Relaxed structures: KLi2AcBi2

In KLi2AcBi2, one Li atom in 8 was replaced by Zn, Pd or Cd. All runs used one cell of 24 atoms, in which the atoms and the lattice relaxed.

KLi2AcBi2 (P-3m1), relaxed in PBEsol:
{"group": "P-3m1", "cell": {"a": 4.891, "c": 8.955}, "sites": [["Ac", "1b", 0, 0, 0.5], ["Bi", "2d", "1/3", "2/3", 0.2784], ["K", "1a", 0, 0, 0], ["Li", "2d", "1/3", "2/3", 0.7551]]}

KLi2AcBi2 (P-3m1), relaxed in r2SCAN+D3(BJ)+SOC:
{"group": "P-3m1", "cell": {"a": 4.877, "c": 8.998}, "sites": [["Ac", "1b", 0, 0, 0.5], ["Bi", "2d", "1/3", "2/3", 0.7275], ["K", "1a", 0, 0, 0], ["Li", "2d", "1/3", "2/3", 0.2378]]}

Zn substituting for Li in KLi2AcBi2 (P-3m1), 1 in 8, relaxed in r2SCAN:
{"group": "P3m1", "cell": {"a": 9.756, "c": 9.317}, "sites": [["Ac", "1c", "2/3", "1/3", 0.5046], ["Ac", "3d", 0.1682, 0.3363, 0.5002], ["Bi", "1a", 0, 0, 0.718], ["Bi", "1b", "1/3", "2/3", 0.2714], ["Bi", "3d", 0.3338, 0.1669, 0.2685], ["Bi", "3d", 0.5001, 0.0001, 0.7234], ["K", "1c", "2/3", "1/3", 0.9922], ["K", "3d", 0.1623, 0.3245, 0.9995], ["Li", "1b", "1/3", "2/3", 0.7628], ["Li", "3d", 0.0046, 0.5023, 0.2424], ["Li", "3d", 0.3323, 0.1661, 0.7521], ["Zn", "1a", 0, 0, 0.2928]]}

Zn substituting for Li in KLi2AcBi2 (P-3m1), 1 in 8, relaxed in PBEsol:
{"group": "P3m1", "cell": {"a": 9.701, "c": 9.077}, "sites": [["Ac", "1b", "1/3", "2/3", 0.5043], ["Ac", "3d", 0.3273, 0.1637, 0.4993], ["Bi", "1a", 0, 0, 0.2675], ["Bi", "1c", "2/3", "1/3", 0.7112], ["Bi", "3d", 0.0006, 0.5003, 0.271], ["Bi", "3d", 0.1666, 0.3331, 0.7236], ["K", "1b", "1/3", "2/3", 0.9921], ["K", "3d", 0.3458, 0.1729, 0.9997], ["Li", "1a", 0, 0, 0.7699], ["Li", "3d", 0.1649, 0.3298, 0.241], ["Li", "3d", 0.5006, 0.0012, 0.7492], ["Zn", "1c", "2/3", "1/3", 0.3036]]}

Zn substituting for Li in KLi2AcBi2 (P-3m1), 1 in 8, relaxed in r2SCAN+D3(BJ)+SOC:
{"group": "P3m1", "cell": {"a": 9.68, "c": 9.119}, "sites": [["Ac", "1c", "2/3", "1/3", 0.5049], ["Ac", "3d", 0.1683, 0.3366, 0.4996], ["Bi", "1a", 0, 0, 0.7211], ["Bi", "1b", "1/3", "2/3", 0.2658], ["Bi", "3d", 0.0003, 0.5002, 0.7275], ["Bi", "3d", 0.3359, 0.1679, 0.2649], ["K", "1c", "2/3", "1/3", 0.9928], ["K", "3d", 0.1617, 0.3234, 0.9994], ["Li", "1b", "1/3", "2/3", 0.7697], ["Li", "3d", 0.0045, 0.5023, 0.237], ["Li", "3d", 0.3324, 0.1662, 0.756], ["Zn", "1a", 0, 0, 0.2925]]}

Pd substituting for Li in KLi2AcBi2 (P-3m1), 1 in 8, relaxed in r2SCAN:
{"group": "P3m1", "cell": {"a": 9.727, "c": 9.349}, "sites": [["Ac", "1c", "2/3", "1/3", 0.5025], ["Ac", "3d", 0.1626, 0.3252, 0.4953], ["Bi", "1a", 0, 0, 0.7282], ["Bi", "1b", "1/3", "2/3", 0.2766], ["Bi", "3d", 0.0001, 0.5, 0.7185], ["Bi", "3d", 0.3355, 0.1677, 0.2708], ["K", "1c", "2/3", "1/3", 0.9941], ["K", "3d", 0.1583, 0.3166, 0.0053], ["Li", "1b", "1/3", "2/3", 0.7571], ["Li", "3d", 0.0037, 0.5019, 0.2398], ["Li", "3d", 0.3333, 0.1666, 0.7566], ["Pd", "1a", 0, 0, 0.2828]]}

Pd substituting for Li in KLi2AcBi2 (P-3m1), 1 in 8, relaxed in PBEsol:
{"group": "P3m1", "cell": {"a": 9.657, "c": 9.165}, "sites": [["Ac", "1b", "1/3", "2/3", 0.5008], ["Ac", "3d", 0.3427, 0.1714, 0.4952], ["Bi", "1a", 0, 0, 0.2817], ["Bi", "1c", "2/3", "1/3", 0.7287], ["Bi", "3d", 0.0012, 0.5006, 0.2716], ["Bi", "3d", 0.1667, 0.3334, 0.7156], ["K", "1b", "1/3", "2/3", 0.994], ["K", "3d", 0.3483, 0.1742, 0.0051], ["Li", "1a", 0, 0, 0.7517], ["Li", "3d", 0.0004, 0.5002, 0.7562], ["Li", "3d", 0.1649, 0.3297, 0.2425], ["Pd", "1c", "2/3", "1/3", 0.2847]]}

Pd substituting for Li in KLi2AcBi2 (P-3m1), 1 in 8, relaxed in r2SCAN+D3(BJ)+SOC:
{"group": "P3m1", "cell": {"a": 9.687, "c": 9.045}, "sites": [["Ac", "1c", "2/3", "1/3", 0.5011], ["Ac", "3d", 0.1623, 0.3247, 0.4932], ["Bi", "1a", 0, 0, 0.7319], ["Bi", "1b", "1/3", "2/3", 0.2702], ["Bi", "3d", 0.0006, 0.5003, 0.7246], ["Bi", "3d", 0.3385, 0.1693, 0.2665], ["K", "1c", "2/3", "1/3", 0.9943], ["K", "3d", 0.1578, 0.3157, 0.0057], ["Li", "1b", "1/3", "2/3", 0.7646], ["Li", "3d", 0.0033, 0.5017, 0.2317], ["Li", "3d", 0.3335, 0.1667, 0.762], ["Pd", "1a", 0, 0, 0.2867]]}

Cd substituting for Li in KLi2AcBi2 (P-3m1), 1 in 8, relaxed in r2SCAN:
{"group": "P3m1", "cell": {"a": 9.825, "c": 9.282}, "sites": [["Ac", "1b", "1/3", "2/3", 0.5076], ["Ac", "3d", 0.328, 0.164, 0.501], ["Bi", "1a", 0, 0, 0.2715], ["Bi", "1c", "2/3", "1/3", 0.717], ["Bi", "3d", 0.0116, 0.5058, 0.2692], ["Bi", "3d", 0.1663, 0.3326, 0.7246], ["Cd", "1c", "2/3", "1/3", 0.2836], ["K", "1b", "1/3", "2/3", 0.9921], ["K", "3d", 0.3402, 0.1701, 0.9994], ["Li", "1a", 0, 0, 0.7639], ["Li", "3d", 0.1642, 0.3283, 0.242], ["Li", "3d", 0.5008, 0.0016, 0.752]]}

Cd substituting for Li in KLi2AcBi2 (P-3m1), 1 in 8, relaxed in PBEsol:
{"group": "P3m1", "cell": {"a": 9.766, "c": 9.048}, "sites": [["Ac", "1c", "2/3", "1/3", 0.5077], ["Ac", "3d", 0.1706, 0.3413, 0.5003], ["Bi", "1a", 0, 0, 0.7109], ["Bi", "1b", "1/3", "2/3", 0.2683], ["Bi", "3d", 0.0011, 0.5005, 0.7245], ["Bi", "3d", 0.3448, 0.1724, 0.2713], ["Cd", "1a", 0, 0, 0.2921], ["K", "1c", "2/3", "1/3", 0.992], ["K", "3d", 0.1615, 0.323, 0.9998], ["Li", "1b", "1/3", "2/3", 0.7702], ["Li", "3d", 0.0044, 0.5022, 0.2409], ["Li", "3d", 0.3318, 0.1659, 0.7497]]}

Cd substituting for Li in KLi2AcBi2 (P-3m1), 1 in 8, relaxed in r2SCAN+D3(BJ)+SOC:
{"group": "P3m1", "cell": {"a": 9.748, "c": 9.084}, "sites": [["Ac", "1c", "2/3", "1/3", 0.5083], ["Ac", "3d", 0.1695, 0.339, 0.5006], ["Bi", "1a", 0, 0, 0.7203], ["Bi", "1b", "1/3", "2/3", 0.2657], ["Bi", "3d", 0.0012, 0.5006, 0.7289], ["Bi", "3d", 0.3467, 0.1734, 0.2656], ["Cd", "1a", 0, 0, 0.2816], ["K", "1c", "2/3", "1/3", 0.9922], ["K", "3d", 0.1625, 0.325, 0.9994], ["Li", "1b", "1/3", "2/3", 0.7714], ["Li", "3d", 0.005, 0.5025, 0.2362], ["Li", "3d", 0.3318, 0.1659, 0.7562]]}
